Computed properties of C10H10Au2Cl2N2S2 (P-1)

This crystal was derived from C10H10Au2Cl2N2O2 (P-1) by replacing O by S.

The geometry is from HSE06+D3 (VASP, 520 eV cutoff) under symmetry constraints. Values from r2SCAN+D3(BJ) (our DFT code) follow a separate relaxation.

Computing times, on virtual CPUs of a shared AMD EPYC server
Method | k-points | One run
HSE06+D3 (VASP) | 2×2×2 | not given
r2SCAN+D3(BJ) (our DFT code) | 3×3×3 | 1.9 min on 2 CPUs
SCAN+rVV10 (VASP) | 3×3×3 | not given
r2SCAN+rVV10 (our DFT code) | 3×3×3 | 88 s on 2 CPUs
B1WC (VASP) | 2×2×2 | not given
One run is the wall time to compute the 56-atom cell from scratch, at fixed geometry with those k-points, plus any analysis of its bands, orbitals and charges, which differs between methods. Semilocal runs correct the energies, forces and stresses of HSE06+D3 (VASP) for a coarse k-mesh, and a single run's time leaves them out.

An atom moved by 1.0 Å as the cell relaxed, so its bonds may not be those that it was built with. The formation energy's elemental references include diamond-cubic C and the S8 molecule. HSE06+D3 (VASP): In tests on layered crystals, this functional mostly had a layer's own lattice within 1%, but put the layers 2 to 3% too far apart. The HSE06+D3 k-mesh is coarse, which can put its gap about 0.05 eV off.

Band gap (eV): HSE06+D3 gives 3.11, r2SCAN+D3(BJ) gives 2.11
Formation energy (eV/atom): r2SCAN+D3(BJ) gives −0.089
Volume per atom (Å³): HSE06+D3 gives 13.77, r2SCAN+D3(BJ) gives 13.21

In HSE06+D3 the gap is nearly direct; the valence edge is mainly Au d and Au s.

At 0 K, rVV10 in our DFT code finds no imaginary vibration at the zone centre.

The crystal is triclinic (P-1). Its primitive cell in extended XYZ format, in Å:
56
Lattice="8.8906 -0.1246 0.0211 0.6451 9.3179 -0.0992 3.5863 0.8251 9.3011" pbc="T T T"
H 6.421 2.851 2.243
H 6.701 7.168 6.98
H 6.114 1.671 1.023
H 7.008 8.348 8.2
H 2.498 1.632 4.232
H 10.624 8.387 4.991
H 11.031 3.405 6.013
H 2.091 6.613 3.21
H 3.883 5.509 5.601
H 9.239 4.509 3.622
H 9.34 8.562 1.372
H 3.782 1.457 7.851
H 8.648 9.416 2.695
H 4.474 0.602 6.528
H 5.584 5.905 1.596
H 7.538 4.113 7.627
H 9.519 5.023 8.901
H 3.603 4.996 0.322
H 11.687 5.596 7.56
H 1.435 4.423 1.663
C 4.612 1.923 2.368
C 8.51 8.096 6.855
C 4.162 2.764 3.441
C 8.96 7.254 5.782
C 3.107 2.522 4.297
C 10.015 7.496 4.926
C 2.917 3.545 5.24
C 10.205 6.473 3.983
C 3.817 4.566 5.08
C 9.305 5.452 4.143
C 7.518 7.876 2.017
C 5.604 2.142 7.206
C 7.431 6.847 1.013
C 5.691 3.172 8.21
C 6.419 5.911 0.908
C 6.703 4.107 8.315
C 10.181 5.841 9.142
C 2.941 4.177 0.081
C 11.316 6.119 8.426
C 1.806 3.899 0.797
N 5.777 2.182 1.836
N 7.345 7.837 7.387
N 8.547 8.679 2
N 4.575 1.339 7.223
S 4.894 4.282 3.813
S 8.228 5.736 5.41
S 12.164 7.438 9.042
S 0.958 2.58 0.181
Cl 2.755 8.015 0.936
Cl 10.367 2.003 8.287
Cl 4.679 8.062 5.253
Cl 8.443 1.956 3.97
Au 3.492 0.406 1.735
Au 9.63 9.612 7.488
Au 6.15 8.022 3.464
Au 6.972 1.996 5.759